Relaxed structures: NbCoSi

In NbCoSi, a fraction x of the Nb atoms was replaced by Ti. Every composition used one cell of 12 atoms with 4 of these sites, and the atoms and the lattice relaxed.

TiNb3Co4Si4 (Pm), relaxed in PBEsol:
{"group": "Pm", "cell": {"a": 6.636, "b": 3.823, "c": 7.289, "beta": 107.68}, "sites": [["Co", "1a", 0.0006, 0, 0.0019], ["Co", "1a", 0.5029, 0, 0.5022], ["Co", "1b", 0.4994, 0.5, 0.9984], ["Co", "1b", 0.9966, 0.5, 0.4959], ["Nb", "1a", 0.8869, 0, 0.6454], ["Nb", "1b", 0.3768, 0.5, 0.6452], ["Nb", "1b", 0.6155, 0.5, 0.3518], ["Si", "1a", 0.3693, 0, 0.1136], ["Si", "1a", 0.6306, 0, 0.8837], ["Si", "1b", 0.1281, 0.5, 0.8904], ["Si", "1b", 0.8748, 0.5, 0.1209], ["Ti", "1a", 0.1185, 0, 0.3505]]}

TiNb3Co4Si4 (Pm), relaxed in HSE06:
{"group": "Pm", "cell": {"a": 6.656, "b": 3.81, "c": 7.291, "beta": 107.76}, "sites": [["Co", "1a", 0.0006, 0, 0.0018], ["Co", "1a", 0.5028, 0, 0.5016], ["Co", "1b", 0.4994, 0.5, 0.9984], ["Co", "1b", 0.997, 0.5, 0.4972], ["Nb", "1a", 0.8865, 0, 0.6451], ["Nb", "1b", 0.3767, 0.5, 0.6444], ["Nb", "1b", 0.6164, 0.5, 0.3518], ["Si", "1a", 0.3683, 0, 0.1159], ["Si", "1a", 0.6311, 0, 0.8827], ["Si", "1b", 0.1286, 0.5, 0.8886], ["Si", "1b", 0.8746, 0.5, 0.1215], ["Ti", "1a", 0.118, 0, 0.3508]]}

TiNbCo2Si2 (Cm), relaxed in r2SCAN:
{"group": "Cm", "cell": {"a": 6.646, "b": 3.834, "c": 7.244, "beta": 107.82}, "sites": [["Co", "2a", 0.0008, 0.5, 0.5025], ["Co", "2a", 0.5, 0.5, 0.9999], ["Nb", "2a", 0.1186, 0, 0.3559], ["Si", "2a", 0.1265, 0.5, 0.8791], ["Si", "2a", 0.3703, 0, 0.1111], ["Ti", "2a", 0.3838, 0.5, 0.6515]]}

TiNbCo2Si2 (Cm), relaxed in PBEsol:
{"group": "Cm", "cell": {"a": 6.626, "b": 3.823, "c": 7.196, "beta": 107.88}, "sites": [["Co", "2a", 0.0001, 0, 0.0004], ["Co", "2a", 0.4991, 0, 0.4972], ["Nb", "2a", 0.3813, 0.5, 0.644], ["Si", "2a", 0.129, 0.5, 0.8867], ["Si", "2a", 0.3741, 0, 0.1225], ["Ti", "2a", 0.1164, 0, 0.3492]]}

TiNbCo2Si2 (Cm), relaxed in HSE06:
{"group": "Cm", "cell": {"a": 6.619, "b": 3.812, "c": 7.22, "beta": 107.8}, "sites": [["Co", "2a", 0.0002, 0.5, 0.5008], ["Co", "2a", 0.5, 0.5, 0.9998], ["Nb", "2a", 0.1183, 0, 0.3552], ["Si", "2a", 0.1257, 0.5, 0.8761], ["Si", "2a", 0.3716, 0, 0.1158], ["Ti", "2a", 0.3841, 0.5, 0.6523]]}

Ti3NbCo4Si4 (Pm), relaxed in PBEsol:
{"group": "Pm", "cell": {"a": 6.594, "b": 3.803, "c": 7.173, "beta": 107.84}, "sites": [["Co", "1a", 0.0001, 0, 0.9998], ["Co", "1a", 0.4988, 0, 0.4974], ["Co", "1b", 0.0001, 0.5, 0.4992], ["Co", "1b", 0.5001, 0.5, 0.0007], ["Nb", "1b", 0.3824, 0.5, 0.6465], ["Si", "1a", 0.3728, 0, 0.1229], ["Si", "1a", 0.6315, 0, 0.8844], ["Si", "1b", 0.1236, 0.5, 0.8807], ["Si", "1b", 0.8752, 0.5, 0.1215], ["Ti", "1a", 0.1145, 0, 0.3497], ["Ti", "1a", 0.8822, 0, 0.647], ["Ti", "1b", 0.6186, 0.5, 0.3504]]}

Ti3NbCo4Si4 (Pm), relaxed in HSE06:
{"group": "Pm", "cell": {"a": 6.576, "b": 3.77, "c": 7.246, "beta": 107.63}, "sites": [["Co", "1a", 0.0003, 0, 0.0002], ["Co", "1a", 0.4995, 0, 0.4997], ["Co", "1b", 0.0003, 0.5, 0.4989], ["Co", "1b", 0.4999, 0.5, 0.0002], ["Nb", "1b", 0.3826, 0.5, 0.648], ["Si", "1a", 0.3728, 0, 0.1228], ["Si", "1a", 0.6323, 0, 0.8827], ["Si", "1b", 0.1234, 0.5, 0.8795], ["Si", "1b", 0.8743, 0.5, 0.123], ["Ti", "1a", 0.1161, 0, 0.3474], ["Ti", "1a", 0.8827, 0, 0.6488], ["Ti", "1b", 0.616, 0.5, 0.3488]]}

TiCoSi (C2/m), relaxed in r2SCAN:
{"group": "C2/m", "cell": {"a": 6.548, "b": 3.781, "c": 7.244, "beta": 107.53}, "sites": [["Co", "2a", 0, 0, 0], ["Co", "2d", 0, 0.5, 0.5], ["Si", "4i", 0.127, 0.5, 0.8807], ["Ti", "4i", 0.1168, 0, 0.3505]]}

TiCoSi (C2/m), relaxed in PBEsol:
{"group": "C2/m", "cell": {"a": 6.551, "b": 3.787, "c": 7.142, "beta": 107.77}, "sites": [["Co", "2a", 0, 0, 0], ["Co", "2d", 0, 0.5, 0.5], ["Si", "4i", 0.1262, 0.5, 0.8789], ["Ti", "4i", 0.1171, 0, 0.3515]]}

TiCoSi (C2/m), relaxed in HSE06:
{"group": "C2/m", "cell": {"a": 6.484, "b": 3.751, "c": 7.273, "beta": 107.29}, "sites": [["Co", "2a", 0, 0, 0], ["Co", "2d", 0, 0.5, 0.5], ["Si", "4i", 0.1256, 0.5, 0.8778], ["Ti", "4i", 0.1165, 0, 0.3498]]}
